Crystal record: InScCl6 (C2)

This crystal was derived from InAlCl6 (C2) by replacing Al by Sc.

How was it computed?
The geometry is from HSE06+D3 (VASP, 450 eV cutoff) under symmetry constraints. Values from r2SCAN+D3(BJ) (VASP) and the machine-learned potential PET-OMat-S+D3(BJ) follow a separate relaxation.

Computing times, on virtual CPUs of a shared AMD EPYC server
Method | k-points | One run
HSE06+D3 (VASP) | 2×2×2 | 6.6 min on 1 CPU
r2SCAN+D3(BJ) (VASP) | 5×5×4 | 4.3 min on 1 CPU
r2SCAN (VASP) | 5×5×4 | 4.7 min on 1 CPU
RS-DDH (VASP) | 3×3×3 | 4 min on 8 CPUs
PET-OMat-S+D3(BJ) | n/a | under 1 s on 1 CPU
One run is the wall time to compute the 8-atom cell from scratch, at fixed geometry with those k-points, plus any analysis of its bands, orbitals and charges, which differs between methods. One run of RS-DDH (VASP) leaves out the run for its permittivity. Semilocal runs correct the energies, forces and stresses of HSE06+D3 (VASP) for a coarse k-mesh, and a single run's time leaves them out.

HSE06+D3 (VASP): In tests on layered crystals, this functional mostly had a layer's own lattice within 1%, but put the layers 2 to 3% too far apart. The HSE06+D3 k-mesh is coarse, which can put its gap about 0.1 eV off.

What does the calculation predict?
Band gap (eV): HSE06+D3 gives 4.91, r2SCAN+D3(BJ) gives 3.90
Formation energy (eV/atom): r2SCAN+D3(BJ) gives −1.945, PET-OMat-S+D3(BJ) gives −1.907
Volume per atom (Å³): HSE06+D3 gives 27.47, r2SCAN+D3(BJ) gives 26.12, PET-OMat-S+D3(BJ) gives 26.42
Bulk modulus (GPa): HSE06+D3 gives 13, r2SCAN+D3(BJ) gives 16, PET-OMat-S+D3(BJ) gives 15

In HSE06+D3 the valence edge is mainly Cl p; the conduction edge is mainly Sc d and In s. LDA in the program GPAW disagrees on the volume per atom, giving 24.19 Å³.

What is known of its stability?
At 0 K, rev-vdW-DF2 in the program VASP finds no imaginary vibration at the zone centre.

Where are the atoms?
The crystal is monoclinic (C2). Its primitive cell in POSCAR format:
InScCl6
1.0
3.2219 -5.5738 0.0005
3.2219 5.5738 0.0005
-2.1164 0 6.1183
Sc Cl In
1 6 1
Direct
0.3329 0.6671 0
0.3838 0.0474 0.2357
0.9526 0.6162 0.7643
0.5869 0.8974 0.7681
0.1026 0.4131 0.2319
0.7389 0.7665 0.2323
0.2335 0.2611 0.7677
0.0001 0.9999 0